Trigonal In5GaAl3Sb3As6 from first principles

This crystal was built from Ga2AlPAs2 (P3m1; itself made from GaAs by substitution) by replacing P by Sb, then replacing 83.3% of the Ga by In in an ordered pattern.

Structure relaxed by PBEsol in a DFT program. Also run on that structure: r2SCAN. Relaxed separately: the machine-learned potential PET-OMAD-S.

Computing times, on virtual CPUs of a shared Intel Xeon (Granite Rapids) server
Method | k-points | One run
PBEsol | 4×4×2 | 2.8 min on 1 CPU
r2SCAN | 4×4×2 | 66 s on 1 CPU
PET-OMAD-S | n/a | under 1 s on 1 CPU
One run is the wall time to compute the 18-atom cell from scratch, at fixed geometry with those k-points, plus any analysis of its bands, orbitals and charges, which differs between methods.

Trigonal, P31m (No. 157), with a = 7.405 Å, c = 10.521 Å
Al 3c (0, 0.6685, 0.6785)
Sb 3c (0, 0.6809, 0.4258)
In 3c (0, 0.3301, 0.9961), 2b (1/3, 2/3, 0.3238)
Ga 1a (0, 0, 0.3255)
As 3c (0, 0.3334, 0.7440), 2b (1/3, 2/3, 0.0765), 1a (0, 0, 0.0909)

Al has 3 As at 2.56 to 2.58 and 1 Sb at 2.66 Å; Ga has 1 As at 2.47 and 3 Sb at 2.59 Å.

At 0 K, PET-OMAD-S finds no imaginary vibration in a supercell of 72 atoms. Its PBEsol energy of mixing from Ga2AlSbAs2 and In2AlSbAs2 in the P3m1 structure is −4 meV/atom.

Property | PBEsol | PET-OMAD-S | r2SCAN
Band gap (eV) | 0.00 | n/a | 0.13
Formation energy (eV/atom) | −0.174 | −0.179 | n/a
Volume per atom (Å³) | 27.76 | 27.75 | n/a
Bulk modulus (GPa) | n/a | 53 | n/a

It has no band gap in PBEsol.